Computed properties of Ba2IrHgN (P4/mmm)

This crystal was derived from Ba2RuZnN (P4/mmm) by replacing Zn by Hg, then replacing Ru by Ir.

Method
Structure relaxed by r2SCAN in our DFT code. Relaxed separately: the hybrid HSE06 (our DFT code), PBEsol (VASP) and the machine-learned potential MACE-MPA-0.

Computing times, on virtual CPUs of a shared AMD EPYC server
Method | k-points | One run
r2SCAN (our DFT code) | 7×7×11 | 45 s on 1 CPU
r2SCAN (VASP) | 7×7×11 | not given
PBEsol (VASP) | 7×7×11 | not given
r2SCAN+SOC (our DFT code) | 7×7×11 | 91 s on 1 CPU
HSE06 (our DFT code) | 6×6×9 | 48 s on 4 CPUs
HISS (our DFT code) | 6×6×9 | 44 s on 4 CPUs
MACE-MPA-0 | n/a | under 1 s on 1 CPU
One run is the wall time to compute the 5-atom cell from scratch, at fixed geometry with those k-points, plus any analysis of its bands, orbitals and charges, which differs between methods.

HSE06 tends to make a metal's bands too wide and its moments too large, so a GGA is often nearer to measurement. The density of states is a broadened average over interpolated bands, and can be 20% or more from the value at the Fermi level itself.

Properties
Formation energy (eV/atom): r2SCAN gives −0.656, HSE06 gives −0.548, PBEsol gives −0.613, MACE-MPA-0 gives −0.460
Volume per atom (Å³): r2SCAN gives 25.99, HSE06 gives 25.99, PBEsol gives 25.01, MACE-MPA-0 gives 27.84
Bulk modulus (GPa): HSE06 gives 63, MACE-MPA-0 gives 41
Density of states at E_F (states/eV per atom): r2SCAN gives 0.47, HSE06 gives 0.40, PBEsol gives 0.48
Shear modulus (GPa): MACE-MPA-0 gives 19
Debye temperature from elasticity (K): MACE-MPA-0 gives 169
Highest phonon at Γ (cm⁻¹): HSE06 gives 788, MACE-MPA-0 gives 436

It has no band gap in r2SCAN. It has none in HSE06 or HISS either. LDA in our DFT code disagrees on the Debye temperature from elasticity, giving 215 K.

Stability
At 0 K, LDA in our DFT code finds no imaginary vibration at the zone centre.

Structure
The crystal is tetragonal, P4/mmm (No. 123), with a = 5.857 Å, c = 3.788 Å. Its sites are N 1b (0, 0, 1/2); Hg 1c (1/2, 1/2, 0); Ir 1a (0, 0, 0); Ba 2e (0, 1/2, 1/2).